Relaxed structures: TaNbO5

Shear strain was applied to TaNbO5 between [100] and [001]. The strain is the decrease of the right angle between them, in hundredths of a radian. Indices refer to the conventional cell of the ordered crystal (Pmm2). Only the atoms relaxed in the strained cells.

TaNbO5 (Pmm2), relaxed in r2SCAN (VASP):
{"group": "Pmm2", "cell": {"a": 3.833, "b": 12.983, "c": 3.92}, "sites": [["Nb", "2h", 0.5, 0.3542, 0.9437], ["O", "1a", 0, 0, 0.0133], ["O", "1d", 0.5, 0.5, 0.9924], ["O", "2g", 0, 0.1496, 0.5168], ["O", "2g", 0, 0.315, 0.997], ["O", "2h", 0.5, 0.1849, 0.0066], ["O", "2h", 0.5, 0.3516, 0.4877], ["Ta", "2g", 0, 0.1462, 0.0454]]}

TaNbO5 (Pmm2), +1.12% shear strain between [100] and [001], relaxed in r2SCAN (VASP):
{"group": "Pm", "cell": {"a": 3.833, "b": 12.983, "c": 3.92, "beta": 90.64}, "sites": [["Nb", "2c", 0.5, 0.3542, 0.0563], ["O", "1a", 0.0004, 0, 0.9867], ["O", "1b", 0.4987, 0.5, 0.0076], ["O", "2c", 0.0001, 0.3149, 0.0029], ["O", "2c", 0.4998, 0.1849, 0.9935], ["O", "2c", 0.5017, 0.3515, 0.5122], ["O", "2c", 0.9991, 0.1496, 0.4833], ["Ta", "2c", 0.9997, 0.1462, 0.9547]]}

TaNbO5 (Pmm2), +1.12% shear strain between [100] and [001], relaxed in PBEsol (VASP):
{"group": "Pm", "cell": {"a": 3.832, "b": 12.955, "c": 3.902, "beta": 90.64}, "sites": [["Nb", "2c", 0.4999, 0.354, 0.0502], ["O", "1a", 0.0003, 0, 0.9876], ["O", "1b", 0.499, 0.5, 0.0059], ["O", "2c", 0.0001, 0.3152, 0.0018], ["O", "2c", 0.4998, 0.1852, 0.9937], ["O", "2c", 0.5016, 0.3513, 0.5113], ["O", "2c", 0.9993, 0.1499, 0.484], ["Ta", "2c", 0.9997, 0.1467, 0.9622]]}

TaNbO5 (Pmm2), +2.25% shear strain between [100] and [001], relaxed in r2SCAN (VASP):
{"group": "Pm", "cell": {"a": 3.833, "b": 12.983, "c": 3.92, "beta": 91.29}, "sites": [["Nb", "2c", 0.5, 0.3542, 0.0563], ["O", "1a", 0.0006, 0, 0.9868], ["O", "1b", 0.4975, 0.5, 0.0075], ["O", "2c", 0.0002, 0.3149, 0.003], ["O", "2c", 0.4997, 0.1849, 0.9934], ["O", "2c", 0.5033, 0.3516, 0.5122], ["O", "2c", 0.9983, 0.1495, 0.4832], ["Ta", "2c", 0.9995, 0.1463, 0.9547]]}

TaNbO5 (Pmm2), +2.25% shear strain between [100] and [001], relaxed in PBEsol (VASP):
{"group": "Pm", "cell": {"a": 3.832, "b": 12.955, "c": 3.902, "beta": 91.29}, "sites": [["Nb", "2c", 0.4998, 0.354, 0.0503], ["O", "1a", 0.0003, 0, 0.9876], ["O", "1b", 0.4976, 0.5, 0.0058], ["O", "2c", 0.0001, 0.3152, 0.002], ["O", "2c", 0.4996, 0.1853, 0.9936], ["O", "2c", 0.5033, 0.3514, 0.5113], ["O", "2c", 0.9987, 0.1499, 0.484], ["Ta", "2c", 0.9994, 0.1467, 0.9622]]}

TaNbO5 (Pmm2), +3.38% shear strain between [100] and [001], relaxed in r2SCAN (VASP):
{"group": "Pm", "cell": {"a": 3.834, "b": 12.983, "c": 3.92, "beta": 91.94}, "sites": [["Nb", "2c", 0.5, 0.3542, 0.0563], ["O", "1a", 0.0008, 0, 0.9869], ["O", "1b", 0.4966, 0.5, 0.0073], ["O", "2c", 0.0003, 0.3149, 0.0032], ["O", "2c", 0.4995, 0.185, 0.9933], ["O", "2c", 0.5049, 0.3517, 0.5123], ["O", "2c", 0.9974, 0.1495, 0.4832], ["Ta", "2c", 0.9992, 0.1463, 0.9546]]}

TaNbO5 (Pmm2), +3.38% shear strain between [100] and [001], relaxed in PBEsol (VASP):
{"group": "Pm", "cell": {"a": 3.833, "b": 12.955, "c": 3.903, "beta": 91.94}, "sites": [["Nb", "2c", 0.4998, 0.354, 0.0503], ["O", "1a", 0.0005, 0, 0.9877], ["O", "1b", 0.4966, 0.5, 0.0056], ["O", "2c", 0.0002, 0.3152, 0.0021], ["O", "2c", 0.4995, 0.1853, 0.9935], ["O", "2c", 0.505, 0.3515, 0.5114], ["O", "2c", 0.9979, 0.1498, 0.4839], ["Ta", "2c", 0.9991, 0.1467, 0.9621]]}
